Monoclinic MgMnCl4 from first principles

This crystal was built from CaMnCl4 (P2/m) by replacing Ca by Mg.

Structure relaxed by r2SCAN+rVV10 in the program VASP. Also run on that structure: the hybrid HSE06 (VASP) and MGGAC (VASP). Relaxed separately: rev-vdW-DF2 (VASP).

Computing times, on virtual CPUs of a shared Intel Xeon server
Method | k-points | One run
r2SCAN+rVV10 (VASP) | 5×7×4 | not given
rev-vdW-DF2 (VASP) | 5×7×4 | not given
r2SCAN+rVV10+SOC (VASP) | 5×7×4 | not given
r2SCAN (VASP) | 5×7×4 | not given
MGGAC (VASP) | 5×7×4 | not given
M11 (VASP) | 3×4×2 | not given
HSE06 (VASP) | 3×4×2 | not given
HSE06+BSE (VASP) | 5×7×4 | not given
PBEsol+DMFT (w2dynamics) | 10×6×6 | 9.1 min on 8 CPUs
One run is the wall time to compute the 6-atom cell from scratch, at fixed geometry with those k-points, plus any analysis of its bands, orbitals and charges, which differs between methods. The time of a method with +BSE in its name includes its semilocal bands and screening, but not the run whose gap it borrows. DMFT's k-points and times are for primitive cells, which can have fewer atoms, and one run covers its bands and all the iterations of its loop.

The formation energy's elemental references include antiferromagnetic fcc Mn. MGGAC is a meta-GGA whose exchange comes from a model hole and depends on the kinetic energy density alone. The spins were started parallel, and another order may lie lower.

Property | r2SCAN+rVV10 | HSE06 | rev-vdW-DF2 | MGGAC
Band gap (eV) | 3.05 | 4.91 | 1.70 | 3.62
Formation energy (eV/atom) | −1.938 | n/a | −1.617 | n/a
Spin moment per atom (μB) | 0.83 | 0.83 | 0.83 | 0.83
Volume per atom (Å³) | 22.15 | n/a | 22.17 | n/a
Bulk modulus (GPa) | 24 | n/a | 24 | n/a
Shear modulus (GPa) | 14 | n/a | 13 | n/a

In r2SCAN+rVV10 the valence edge is mainly Mn d and Cl p; the conduction edge is mainly Mn d. M11 typically makes a semiconductor's gap 4.2 eV too wide. The hybrid M11 in the program VASP disagrees on the band gap, giving 11.05 eV. Dynamical mean-field theory (PBEsol+DMFT in w2dynamics; U = 6.8 eV and J = 0.76 eV on Mn d; a static U of 4 eV on Cl p) describes the paramagnet at 600 K. Such results depend on U and J, and a gap is typically 0.6 eV off. The paramagnet is an insulator, whose states are 45% Mn d just below the gap and 83% just above. It has a gap of about 5.4 eV and unscreened d moments of up to 4.9 μB. Excitons were added by the Bethe-Salpeter equation (HSE06+BSE, in VASP), on r2SCAN bands moved rigidly to the gap of HSE06. In tests, such excitons' binding energies lay 10 to 90% above those of published calculations. The ions are held still. In a polar crystal their screening weakens the real binding, at times severalfold if it is well under 1 eV. In a magnet the binding energy is rough, and excitons that flip a spin are left out. The equation's k-mesh and limited bands can put its refractive index 5% off, or 10% near the absorption edge. HSE06's gap is often 1 to 3 eV too narrow in a wide-gap crystal, and about 1 eV in a thin film, which puts the excitons too low by as much, and an index up to 15% too high. In HSE06+BSE, the lowest direct exciton's binding energy is 1.35 eV, the lowest bright exciton's energy is 5.18 eV and the mean refractive index at 589 nm is 1.79. The binding energy counts from the smallest direct gap, and that exciton is dark or weak.

The crystal is monoclinic (P2/m). Its primitive cell in extended XYZ format, in Å:
6
Lattice="5.7987 0 0.1648 0 3.6355 0 -0.1701 0 6.2996" pbc="T T T"
Cl 1.331 0 2.115
Cl 4.298 0 4.35
Cl 1.23 1.818 5.309
Cl 4.399 1.818 1.155
Mg 0 0 0
Mn -0.085 1.818 3.15

Mg has 6 Cl at 2.50 Å; Mn has 6 Cl at 2.53 Å.